Relaxed structures: MgHgSe2

One point defect at a time was put into MgHgSe2: Se-on-Hg antisite; Se vacancy (next to 3 Hg and 1 Mg); Mg interstitial. The perfect cell has 36 atoms. Its lattice was held, and the atoms relaxed.

A neutral Se-on-Hg antisite in MgHgSe2 (P3m1), 36-atom cell, relaxed in LDA (VASP):
{"group": "R3m", "cell": {"a": 12.751, "c": 20.557}, "sites": [["Hg", "3a", 0, 0, 0.4462], ["Hg", "3a", 0, 0, 0.7777], ["Hg", "18c", 0.0012, 0.3303, 0.4509], ["Mg", "9b", 0.2124, 0.1062, 0.2771], ["Mg", "9b", 0.2209, 0.1105, 0.9417], ["Mg", "9b", 0.2221, 0.4443, 0.2766], ["Se", "3a", 0, 0, 0.074], ["Se", "3a", 0, 0, 0.2388], ["Se", "3a", 0, 0, 0.5751], ["Se", "3a", 0, 0, 0.9045], ["Se", "9b", 0.2181, 0.4362, 0.733], ["Se", "9b", 0.2212, 0.4425, 0.4012], ["Se", "9b", 0.2218, 0.4435, 0.0689], ["Se", "18c", 0.0021, 0.3341, 0.9107]]}

A neutral Se vacancy (next to 3 Hg and 1 Mg) in MgHgSe2 (P3m1), 36-atom cell, relaxed in LDA (VASP):
{"group": "R3m", "cell": {"a": 12.751, "c": 20.557}, "sites": [["Hg", "9b", 0.0778, 0.1556, 0.3346], ["Hg", "9b", 0.091, 0.5455, 0.662], ["Hg", "9b", 0.1071, 0.5535, 0.3392], ["Mg", "3a", 0, 0, 0.1014], ["Mg", "3a", 0, 0, 0.5068], ["Mg", "3a", 0, 0, 0.8381], ["Mg", "18c", 0.0032, 0.3345, 0.1674], ["Se", "3a", 0, 0, 0.6305], ["Se", "3a", 0, 0, 0.967], ["Se", "9b", 0.109, 0.2179, 0.4641], ["Se", "9b", 0.1093, 0.5547, 0.7935], ["Se", "9b", 0.1103, 0.5552, 0.4683], ["Se", "18c", 0.0072, 0.3547, 0.9598]]}

A neutral Mg interstitial in MgHgSe2 (P3m1), 36-atom cell, relaxed in LDA (VASP):
37
Lattice="0 7.3615 6.8525 -6.3753 3.6808 -6.8525 -6.3753 -3.6808 6.8525" pbc="T T T"
Mg -6.399 3.667 -3.455
Hg -8.543 2.43 -2.096
Se -6.294 3.727 -0.795
Hg -2.154 1.232 0.006
Hg -6.388 8.555 0.006
Mg -10.656 1.21 0.058
Hg -6.448 1.194 0.076
Hg -8.563 4.861 0.077
Hg -4.208 4.926 0.248
Se -10.674 1.2 2.603
Se -2.188 1.229 2.638
Se -6.404 8.533 2.639
Se -6.449 1.193 2.709
Se -8.567 4.862 2.71
Se -4.31 4.872 2.842
Mg -8.582 -0.002 3.431
Mg -4.331 -0.034 3.431
Mg -10.668 3.612 3.433
Mg -6.463 3.63 3.442
Mg -8.571 7.31 3.431
Mg -2.185 3.623 3.476
Mg -4.331 7.338 3.475
Se -8.557 0.015 5.986
Se -10.643 3.618 5.987
Se -6.472 3.628 5.995
Se -2.176 3.637 6.022
Se -4.311 7.343 6.022
Se -4.441 -0.02 6.086
Se -8.615 7.207 6.086
Hg -4.339 4.86 6.871
Hg -6.509 1.247 7.084
Hg -8.557 4.782 7.083
Se -4.361 4.844 9.496
Se -6.439 1.192 9.688
Se -8.563 4.87 9.688
Mg -6.43 3.65 10.355
Se -6.347 3.694 12.898
